Computed properties of SrCd5Se6 (C2/m)

SrCd5Se6 was modelled from SrCa5Se6 (C2/m) by replacing Ca by Cd.

Structure relaxed by HSE06 in the program VASP. Also run on that structure: the hybrid HSE12 (VASP). Relaxed separately: r2SCAN (VASP) and the machine-learned potential PET-OMat-S.

Computing times, on virtual CPUs of a shared AMD EPYC server
Method | k-points | One run
HSE06 (VASP) | 2×2×2 | 5.5 min on 6 CPUs
r2SCAN (VASP) | 4×4×4 | 2.9 min on 6 CPUs
HSE12 (VASP) | 2×2×2 | 3.3 min on 8 CPUs
PET-OMat-S | n/a | under 1 s on 1 CPU
One run is the wall time to compute the 12-atom cell from scratch, at fixed geometry with those k-points, plus any analysis of its bands, orbitals and charges, which differs between methods. Semilocal runs correct the energies, forces and stresses of HSE06 (VASP) for a coarse k-mesh, and a single run's time leaves them out.

A machine-learned potential finds that this structure, once disturbed, distorts and gains at least 8 meV per atom. HSE12 is a refit of the screened hybrid HSE06, with more exact exchange. The HSE06 k-mesh is coarse, which can put its gap about 0.1 eV off.

The crystal is monoclinic, C2/m (No. 12), with a = 7.086 Å, b = 12.296 Å, c = 7.084 Å, β = 109.2°. Its sites are Cd 2d (0, 1/2, 1/2), 4g (0, 0.3301, 0), 4h (0, 0.1651, 1/2); Se 4i (0.256, 0, 0.729), 8j (0.269, 0.1756, 0.253); Sr 2a (0, 0, 0). Sr has 6 Se at 3.04 to 3.05 Å; Cd has 6 Se at 2.73 to 2.98 Å.

At 0 K, PET-OMat-S finds no imaginary vibration at the zone centre.

Property | Method and value
Band gap (eV) | HSE06 gives 1.36, r2SCAN gives 0.96, HSE12 gives 1.64
Formation energy (eV/atom) | HSE06 gives −0.868, r2SCAN gives −0.922, PET-OMat-S gives −0.733
Volume per atom (Å³) | HSE06 gives 24.28, r2SCAN gives 24.31, PET-OMat-S gives 25.09
Bulk modulus (GPa) | PET-OMat-S gives 45
Harmonic-mean electron mass (m_e) | r2SCAN gives 0.307

In HSE06 the gap is indirect; the conduction edge is mainly Cd s. PBEsol in the program GPAW disagrees on the band gap, giving 0.48 eV.